Relaxed structures: BaFe2HfO6

In BaFe2HfO6, every Ba atom was replaced by Ca or Pb. Each began in the structure of BaFe2HfO6, and the atoms and the lattice relaxed within its symmetry.

PbFe2HfO6 (R32), held on the lattice of BaFe2HfO6, spin-polarized, relaxed in PBEsol (VASP):
{"group": "R32", "cell": {"a": 5.416, "c": 13.127}, "sites": [["Fe", "6c", 0, 0, 0.2529], ["Hf", "3b", 0, 0, 0.5], ["O", "9d", 0, 0.444, 0], ["O", "9e", 0, 0.628, 0.5], ["Pb", "3a", 0, 0, 0]]}
